Relaxed structures: Te

Biaxial strain was applied to pure Te in the (0001) plane. Positive strain is tensile. The atoms and the rest of the lattice relaxed, so that the only stress is the imposed one.

Te (P3121), +0.8% biaxial strain in the (0001) plane, relaxed in PBE+D3(BJ) (VASP):
{"group": "P3_121", "cell": {"a": 4.344, "c": 5.938}, "sites": [["Te", "3a", 0, 0.2841, "2/3"]]}

Te (P3121), +1.6% biaxial strain in the (0001) plane, relaxed in PBE+D3(BJ) (VASP):
{"group": "P3_121", "cell": {"a": 4.379, "c": 5.902}, "sites": [["Te", "3a", 0, 0.2826, "2/3"]]}

Te (P3121), +2.4% biaxial strain in the (0001) plane, relaxed in PBE+D3(BJ) (VASP):
{"group": "P3_121", "cell": {"a": 4.413, "c": 5.865}, "sites": [["Te", "3a", 0, 0.2812, "2/3"]]}

Te (P3121), +2.4% biaxial strain in the (0001) plane, other dimensions held, relaxed in PBE+D3(BJ) (VASP):
{"group": "P3_121", "cell": {"a": 4.413, "c": 5.975}, "sites": [["Te", "3a", 0, 0.277, "2/3"]]}
